Relaxed structures: KYO2

Films of KYO2 with (11-20) faces were cut to different thicknesses. Each has the bulk's composition, and bare surfaces. Indices refer to the conventional cell of the ordered crystal (P63/mmc). The in-plane lattice was held at the bulk's, and all atoms relaxed.

KYO2 (P63/mmc), relaxed in HSE06:
{"group": "P6_3/mmc", "cell": {"a": 3.449, "c": 12.443}, "sites": [["K", "2c", "1/3", "2/3", 0.25], ["O", "4f", "1/3", "2/3", 0.5923], ["Y", "2a", 0, 0, 0]]}

KYO2 (P63/mmc), relaxed in r2SCAN+D3(BJ):
{"group": "P6_3/mmc", "cell": {"a": 3.439, "c": 12.349}, "sites": [["K", "2c", "1/3", "2/3", 0.25], ["O", "4f", "1/3", "2/3", 0.5936], ["Y", "2a", 0, 0, 0]]}

The (11-20) surface of KYO2 (P63/mmc), 3.4 Å film, relaxed in HSE06:
16
Lattice="12.4399 0 0 0 5.9738 0 0 0 14.7158" pbc="T T F"
K 9.33 0.452 6.248
K 3.11 5.522 6.248
O 1.23 1.221 6.654
O 4.99 1.221 6.654
O 7.449 4.753 6.654
O 11.21 4.753 6.654
Y 0 2.987 6.888
Y 6.22 2.987 6.888
Y 0 0 7.828
Y 6.22 0 7.828
O 7.449 1.766 8.061
O 11.21 1.766 8.061
O 1.23 4.208 8.061
O 4.99 4.208 8.061
K 3.11 2.535 8.468
K 9.33 3.439 8.468

The (11-20) surface of KYO2 (P63/mmc), 3.4 Å film, relaxed in PBEsol:
16
Lattice="12.3281 0 0 0 5.9435 0 0 0 14.7158" pbc="T T F"
K 9.246 0.504 6.292
K 3.082 5.44 6.292
O 1.235 1.193 6.685
O 4.929 1.193 6.685
O 7.399 4.75 6.685
O 11.093 4.75 6.685
Y 0 2.972 6.848
Y 6.164 2.972 6.848
Y 0 0 7.868
Y 6.164 0 7.868
O 7.399 1.779 8.031
O 11.093 1.779 8.031
O 1.235 4.165 8.031
O 4.929 4.165 8.031
K 3.082 2.468 8.424
K 9.246 3.476 8.424

The (11-20) surface of KYO2 (P63/mmc), 3.4 Å film, relaxed in r2SCAN:
16
Lattice="12.4234 0 0 0 5.9774 0 0 0 14.7158" pbc="T T F"
K 9.318 0.508 6.284
K 3.106 5.47 6.284
O 1.243 1.207 6.678
O 4.969 1.207 6.678
O 7.455 4.771 6.678
O 11.181 4.771 6.678
Y 0 2.989 6.856
Y 6.212 2.989 6.856
Y 0 0 7.86
Y 6.212 0 7.86
O 7.455 1.782 8.038
O 11.181 1.782 8.038
O 1.243 4.195 8.038
O 4.969 4.195 8.038
K 3.106 2.481 8.432
K 9.318 3.496 8.432

The (11-20) surface of KYO2 (P63/mmc), 3.4 Å film, relaxed in r2SCAN+D3(BJ):
16
Lattice="12.3476 0 0 0 5.9567 0 0 0 14.7158" pbc="T T F"
K 9.261 0.527 6.274
K 3.087 5.43 6.274
O 1.24 1.195 6.676
O 4.934 1.195 6.676
O 7.414 4.761 6.676
O 11.108 4.761 6.676
Y 0 2.978 6.846
Y 6.174 2.978 6.846
Y 0 0 7.87
Y 6.174 0 7.87
O 7.414 1.783 8.04
O 11.108 1.783 8.04
O 1.24 4.174 8.04
O 4.934 4.174 8.04
K 3.087 2.451 8.442
K 9.261 3.505 8.442

The (11-20) surface of KYO2 (P63/mmc), 5.1 Å film, relaxed in HSE06:
24
Lattice="12.4399 0 0 0 5.9738 0 0 0 16.4315" pbc="T T F"
K 9.33 0.196 5.899
K 3.11 5.777 5.899
O 1.121 1.172 6.567
O 5.099 1.172 6.567
O 7.341 4.801 6.567
O 11.319 4.801 6.567
Y 0 2.987 6.657
Y 6.22 2.987 6.657
Y 0 0 8.216
Y 6.22 0 8.216
O 7.349 2.017 8.216
O 11.311 2.017 8.216
K 3.11 2.165 8.216
K 9.33 3.809 8.216
O 1.129 3.957 8.216
O 5.091 3.957 8.216
Y 0 2.987 9.774
Y 6.22 2.987 9.774
O 1.121 1.172 9.865
O 5.099 1.172 9.865
O 7.341 4.801 9.865
O 11.319 4.801 9.865
K 9.33 0.196 10.533
K 3.11 5.777 10.533

The (11-20) surface of KYO2 (P63/mmc), 5.1 Å film, relaxed in PBEsol:
24
Lattice="12.3281 0 0 0 5.9435 0 0 0 16.4315" pbc="T T F"
K 9.246 0.231 5.929
K 3.082 5.713 5.929
O 1.122 1.155 6.584
O 5.042 1.155 6.584
O 7.286 4.789 6.584
O 11.206 4.789 6.584
Y 0 2.972 6.657
Y 6.164 2.972 6.657
Y 0 0 8.216
Y 6.164 0 8.216
O 7.292 2.016 8.216
O 11.2 2.016 8.216
K 3.082 2.133 8.216
K 9.246 3.81 8.216
O 1.128 3.927 8.216
O 5.036 3.927 8.216
O 1.122 1.155 9.848
O 5.042 1.155 9.848
Y 0 2.972 9.775
Y 6.164 2.972 9.775
O 7.286 4.789 9.848
O 11.206 4.789 9.848
K 9.246 0.231 10.502
K 3.082 5.713 10.502

The (11-20) surface of KYO2 (P63/mmc), 5.1 Å film, relaxed in r2SCAN:
24
Lattice="12.4234 0 0 0 5.9774 0 0 0 16.4315" pbc="T T F"
K 9.318 0.281 5.988
K 3.106 5.697 5.988
O 1.128 1.167 6.578
O 5.084 1.167 6.578
Y 0 2.989 6.649
Y 6.212 2.989 6.649
O 7.34 4.811 6.578
O 11.295 4.811 6.578
Y 0 0 8.216
Y 6.212 0 8.216
O 7.355 2.02 8.216
O 11.28 2.02 8.216
K 3.106 2.145 8.216
K 9.318 3.832 8.216
O 1.144 3.958 8.216
O 5.068 3.958 8.216
Y 0 2.989 9.783
Y 6.212 2.989 9.783
O 1.128 1.167 9.853
O 5.084 1.167 9.853
O 7.34 4.811 9.853
O 11.295 4.811 9.853
K 9.318 0.281 10.443
K 3.106 5.697 10.443

The (11-20) surface of KYO2 (P63/mmc), 5.1 Å film, relaxed in r2SCAN+D3(BJ):
24
Lattice="12.3476 0 0 0 5.9567 0 0 0 16.4315" pbc="T T F"
K 9.261 0.319 6.013
K 3.087 5.638 6.013
O 1.126 1.158 6.577
O 5.048 1.158 6.577
Y 0 2.978 6.647
Y 6.174 2.978 6.647
O 7.3 4.799 6.577
O 11.222 4.799 6.577
Y 0 0 8.216
Y 6.174 0 8.216
O 7.32 2.013 8.216
O 11.202 2.013 8.216
K 3.087 2.124 8.216
K 9.261 3.833 8.216
O 1.146 3.944 8.216
O 5.028 3.944 8.216
Y 0 2.978 9.785
Y 6.174 2.978 9.785
O 1.126 1.158 9.854
O 5.048 1.158 9.854
O 7.3 4.799 9.854
O 11.222 4.799 9.854
K 9.261 0.319 10.418
K 3.087 5.638 10.418

The (11-20) surface of KYO2 (P63/mmc), 6.9 Å film, relaxed in HSE06:
32
Lattice="12.4399 0 0 0 5.9738 0 0 0 18.1473" pbc="T T F"
K 9.33 0.173 5.773
K 3.11 5.8 5.773
O 1.152 1.174 6.556
O 5.068 1.174 6.556
O 7.372 4.8 6.556
O 11.288 4.8 6.556
Y 0 2.987 6.772
Y 6.22 2.987 6.772
Y 0 0 8.026
Y 6.22 0 8.026
O 7.359 1.971 8.219
O 11.301 1.971 8.219
O 1.139 4.003 8.219
O 5.081 4.003 8.219
K 3.11 2.126 8.281
K 9.33 3.848 8.281
K 9.33 0.861 9.866
O 1.139 1.016 9.928
O 5.081 1.016 9.928
O 7.359 4.957 9.928
O 11.301 4.957 9.928
K 3.11 5.113 9.866
Y 0 2.987 10.121
Y 6.22 2.987 10.121
Y 0 0 11.375
Y 6.22 0 11.375
O 7.372 1.813 11.591
O 11.288 1.813 11.591
O 1.152 4.161 11.591
O 5.068 4.161 11.591
K 3.11 2.813 12.374
K 9.33 3.16 12.374

The (11-20) surface of KYO2 (P63/mmc), 6.9 Å film, relaxed in PBEsol:
32
Lattice="12.3281 0 0 0 5.9435 0 0 0 18.1473" pbc="T T F"
K 9.246 0.247 5.861
K 3.082 5.696 5.861
O 1.162 1.158 6.591
O 5.002 1.158 6.591
O 7.326 4.785 6.591
O 11.166 4.785 6.591
Y 0 2.972 6.763
Y 6.164 2.972 6.763
Y 0 0 8.045
Y 6.164 0 8.045
O 7.304 1.969 8.215
O 11.188 1.969 8.215
O 1.14 3.974 8.215
O 5.024 3.974 8.215
K 3.082 2.103 8.284
K 9.246 3.841 8.284
K 9.246 0.869 9.863
O 1.14 1.003 9.933
O 5.024 1.003 9.933
O 7.304 4.941 9.933
O 11.188 4.941 9.933
K 3.082 5.075 9.863
Y 0 2.972 10.102
Y 6.164 2.972 10.102
Y 0 0 11.384
Y 6.164 0 11.384
O 7.326 1.814 11.556
O 11.166 1.814 11.556
O 1.162 4.13 11.556
O 5.002 4.13 11.556
K 3.082 2.725 12.286
K 9.246 3.219 12.286

The (11-20) surface of KYO2 (P63/mmc), 6.9 Å film, relaxed in r2SCAN:
32
Lattice="12.4234 0 0 0 5.9774 0 0 0 18.1473" pbc="T T F"
K 9.318 0.304 5.913
K 3.106 5.674 5.913
O 1.168 1.166 6.582
O 5.044 1.166 6.582
O 7.38 4.812 6.582
O 11.255 4.812 6.582
Y 0 2.989 6.748
Y 6.212 2.989 6.748
Y 0 0 8.038
Y 6.212 0 8.038
O 7.363 1.975 8.202
O 11.272 1.975 8.202
O 1.152 4.002 8.202
O 5.06 4.002 8.202
K 3.106 2.113 8.282
K 9.318 3.864 8.282
K 9.318 0.875 9.866
O 1.152 1.014 9.945
O 5.06 1.014 9.945
O 7.363 4.964 9.945
O 11.272 4.964 9.945
K 3.106 5.102 9.866
Y 0 2.989 10.109
Y 6.212 2.989 10.109
Y 0 0 11.399
Y 6.212 0 11.399
O 7.38 1.823 11.565
O 11.255 1.823 11.565
O 1.168 4.155 11.565
O 5.044 4.155 11.565
K 3.106 2.685 12.234
K 9.318 3.292 12.234

The (11-20) surface of KYO2 (P63/mmc), 6.9 Å film, relaxed in r2SCAN+D3(BJ):
32
Lattice="12.3476 0 0 0 5.9567 0 0 0 18.1473" pbc="T T F"
K 9.261 0.36 5.969
K 3.087 5.597 5.969
O 1.168 1.157 6.588
O 5.006 1.157 6.588
O 7.342 4.8 6.588
O 11.18 4.8 6.588
Y 0 2.978 6.74
Y 6.174 2.978 6.74
Y 0 0 8.045
Y 6.174 0 8.045
O 7.327 1.969 8.196
O 11.194 1.969 8.196
O 1.153 3.988 8.196
O 5.02 3.988 8.196
K 3.087 2.097 8.282
K 9.261 3.86 8.282
K 9.261 0.881 9.865
K 3.087 5.075 9.865
O 1.153 1.009 9.951
O 5.02 1.009 9.951
O 7.327 4.947 9.951
O 11.194 4.947 9.951
Y 0 2.978 10.102
Y 6.174 2.978 10.102
Y 0 0 11.407
Y 6.174 0 11.407
O 7.342 1.821 11.559
O 11.18 1.821 11.559
O 1.168 4.135 11.559
O 5.006 4.135 11.559
K 3.087 2.618 12.179
K 9.261 3.338 12.179

The (11-20) surface of KYO2 (P63/mmc), 8.6 Å film, relaxed in HSE06:
40
Lattice="12.4399 0 0 0 5.9738 0 0 0 19.863" pbc="T T F"
K 9.33 0.197 5.803
K 3.11 5.777 5.803
O 1.145 1.172 6.564
O 5.075 1.172 6.564
O 7.365 4.801 6.564
O 11.295 4.801 6.564
Y 0 2.987 6.706
Y 6.22 2.987 6.706
Y 0 0 8.129
Y 6.22 0 8.129
O 7.369 2 8.197
O 11.29 2 8.197
K 3.11 2.084 8.191
K 9.33 3.89 8.191
O 1.15 3.974 8.197
O 5.07 3.974 8.197
K 9.33 0.902 9.932
O 1.11 1.009 9.932
O 5.11 1.009 9.932
Y 0 2.987 9.932
Y 6.22 2.987 9.932
O 7.33 4.965 9.932
O 11.33 4.965 9.932
K 3.11 5.072 9.932
Y 0 0 11.734
Y 6.22 0 11.734
O 7.369 2 11.666
O 11.29 2 11.666
K 3.11 2.084 11.672
K 9.33 3.89 11.672
O 1.15 3.974 11.666
O 5.07 3.974 11.666
Y 0 2.987 13.157
Y 6.22 2.987 13.157
O 1.145 1.172 13.299
O 5.075 1.172 13.299
O 7.365 4.801 13.299
O 11.295 4.801 13.299
K 9.33 0.197 14.06
K 3.11 5.777 14.06

The (11-20) surface of KYO2 (P63/mmc), 8.6 Å film, relaxed in PBEsol:
40
Lattice="12.3281 0 0 0 5.9435 0 0 0 19.863" pbc="T T F"
K 9.246 0.25 5.873
K 3.082 5.693 5.873
O 1.149 1.157 6.594
O 5.015 1.157 6.594
O 7.313 4.787 6.594
O 11.179 4.787 6.594
Y 0 2.972 6.71
Y 6.164 2.972 6.71
Y 0 0 8.14
Y 6.164 0 8.14
O 7.315 1.995 8.203
O 11.177 1.995 8.203
K 3.082 2.063 8.206
O 1.151 3.949 8.203
O 5.013 3.949 8.203
K 9.246 3.88 8.206
K 9.246 0.906 9.932
O 1.112 1.001 9.932
O 5.052 1.001 9.932
Y 0 2.972 9.932
Y 6.164 2.972 9.932
O 7.276 4.943 9.932
O 11.216 4.943 9.932
K 3.082 5.038 9.932
Y 0 0 11.723
Y 6.164 0 11.723
O 7.315 1.995 11.66
O 11.177 1.995 11.66
K 3.082 2.063 11.657
O 1.151 3.949 11.66
O 5.013 3.949 11.66
K 9.246 3.88 11.657
Y 0 2.972 13.153
Y 6.164 2.972 13.153
O 1.149 1.157 13.269
O 5.015 1.157 13.269
O 7.313 4.787 13.269
O 11.179 4.787 13.269
K 9.246 0.25 13.99
K 3.082 5.693 13.99

The (11-20) surface of KYO2 (P63/mmc), 8.6 Å film, relaxed in r2SCAN:
40
Lattice="12.4234 0 0 0 5.9774 0 0 0 19.863" pbc="T T F"
K 9.318 0.295 5.908
K 3.106 5.683 5.908
O 1.155 1.166 6.579
O 5.057 1.166 6.579
O 7.366 4.811 6.579
O 11.269 4.811 6.579
Y 0 2.989 6.691
Y 6.212 2.989 6.691
Y 0 0 8.13
Y 6.212 0 8.13
O 7.373 2.003 8.192
O 11.262 2.003 8.192
K 3.106 2.073 8.203
K 9.318 3.905 8.203
O 1.162 3.974 8.192
O 5.05 3.974 8.192
K 9.318 0.915 9.932
O 1.117 1.01 9.932
O 5.095 1.01 9.932
Y 0 2.989 9.932
Y 6.212 2.989 9.932
O 7.329 4.967 9.932
O 11.306 4.967 9.932
K 3.106 5.063 9.932
Y 0 0 11.733
Y 6.212 0 11.733
O 7.373 2.003 11.671
O 11.262 2.003 11.671
K 3.106 2.073 11.66
K 9.318 3.905 11.66
O 1.162 3.974 11.671
O 5.05 3.974 11.671
Y 0 2.989 13.172
Y 6.212 2.989 13.172
O 1.155 1.166 13.284
O 5.057 1.166 13.284
O 7.366 4.811 13.284
O 11.269 4.811 13.284
K 9.318 0.295 13.955
K 3.106 5.683 13.955

The (11-20) surface of KYO2 (P63/mmc), 8.6 Å film, relaxed in r2SCAN+D3(BJ):
40
Lattice="12.3476 0 0 0 5.9567 0 0 0 19.863" pbc="T T F"
K 9.261 0.347 5.964
K 3.087 5.609 5.964
O 1.153 1.158 6.585
O 5.02 1.158 6.585
O 7.327 4.799 6.585
O 11.194 4.799 6.585
Y 0 2.978 6.689
Y 6.174 2.978 6.689
Y 0 0 8.133
Y 6.174 0 8.133
O 7.337 1.996 8.191
O 11.184 1.996 8.191
K 3.087 2.057 8.213
K 9.261 3.899 8.213
O 1.163 3.96 8.191
O 5.01 3.96 8.191
K 9.261 0.918 9.932
O 1.116 1.007 9.932
O 5.058 1.007 9.932
Y 0 2.978 9.932
Y 6.174 2.978 9.932
K 3.087 5.039 9.932
O 7.29 4.95 9.932
O 11.232 4.95 9.932
Y 0 0 11.73
Y 6.174 0 11.73
O 7.337 1.996 11.672
O 11.184 1.996 11.672
K 3.087 2.057 11.65
K 9.261 3.899 11.65
O 1.163 3.96 11.672
O 5.01 3.96 11.672
Y 0 2.978 13.174
Y 6.174 2.978 13.174
O 1.153 1.158 13.278
O 5.02 1.158 13.278
O 7.327 4.799 13.278
O 11.194 4.799 13.278
K 9.261 0.347 13.899
K 3.087 5.609 13.899
